Relaxed structures: ZrC

Hydrostatic pressure was applied to ZrC. The atoms and the lattice relaxed at each pressure.

ZrC (Fm-3m), at 5 GPa, relaxed in PBEsol (VASP):
{"group": "Fm-3m", "cell": {"a": 4.64}, "sites": [["C", "4b", 0, 0, 0.5], ["Zr", "4a", 0, 0, 0]]}

ZrC (Fm-3m), at 5 GPa, relaxed in LDA (Quantum ESPRESSO):
{"group": "Fm-3m", "cell": {"a": 4.611}, "sites": [["C", "4b", 0, 0, 0.5], ["Zr", "4a", 0, 0, 0]]}

ZrC (Fm-3m), at 5 GPa, relaxed in PBE (CP2K):
{"group": "Fm-3m", "cell": {"a": 4.667}, "sites": [["C", "4b", 0, 0, 0.5], ["Zr", "4a", 0, 0, 0]]}

ZrC (Fm-3m), at 10 GPa, relaxed in PBEsol (VASP):
{"group": "Fm-3m", "cell": {"a": 4.611}, "sites": [["C", "4b", 0, 0, 0.5], ["Zr", "4a", 0, 0, 0]]}

ZrC (Fm-3m), at 10 GPa, relaxed in LDA (Quantum ESPRESSO):
{"group": "Fm-3m", "cell": {"a": 4.584}, "sites": [["C", "4b", 0, 0, 0.5], ["Zr", "4a", 0, 0, 0]]}

ZrC (Fm-3m), at 10 GPa, relaxed in PBE (CP2K):
{"group": "Fm-3m", "cell": {"a": 4.637}, "sites": [["C", "4b", 0, 0, 0.5], ["Zr", "4a", 0, 0, 0]]}

ZrC (Fm-3m), at 15 GPa, relaxed in PBEsol (VASP):
{"group": "Fm-3m", "cell": {"a": 4.584}, "sites": [["C", "4b", 0, 0, 0.5], ["Zr", "4a", 0, 0, 0]]}

ZrC (Fm-3m), at 15 GPa, relaxed in LDA (Quantum ESPRESSO):
{"group": "Fm-3m", "cell": {"a": 4.558}, "sites": [["C", "4b", 0, 0, 0.5], ["Zr", "4a", 0, 0, 0]]}

ZrC (Fm-3m), at 15 GPa, relaxed in PBE (CP2K):
{"group": "Fm-3m", "cell": {"a": 4.61}, "sites": [["C", "4b", 0, 0, 0.5], ["Zr", "4a", 0, 0, 0]]}

ZrC (Fm-3m), at 20 GPa, relaxed in PBEsol (VASP):
{"group": "Fm-3m", "cell": {"a": 4.559}, "sites": [["C", "4b", 0, 0, 0.5], ["Zr", "4a", 0, 0, 0]]}

ZrC (Fm-3m), at 20 GPa, relaxed in LDA (Quantum ESPRESSO):
{"group": "Fm-3m", "cell": {"a": 4.534}, "sites": [["C", "4b", 0, 0, 0.5], ["Zr", "4a", 0, 0, 0]]}

ZrC (Fm-3m), at 20 GPa, relaxed in SCAN (VASP):
{"group": "Fm-3m", "cell": {"a": 4.59}, "sites": [["C", "4b", 0, 0, 0.5], ["Zr", "4a", 0, 0, 0]]}

ZrC (Fm-3m), at 20 GPa, relaxed in PBE (CP2K):
{"group": "Fm-3m", "cell": {"a": 4.584}, "sites": [["C", "4b", 0, 0, 0.5], ["Zr", "4a", 0, 0, 0]]}
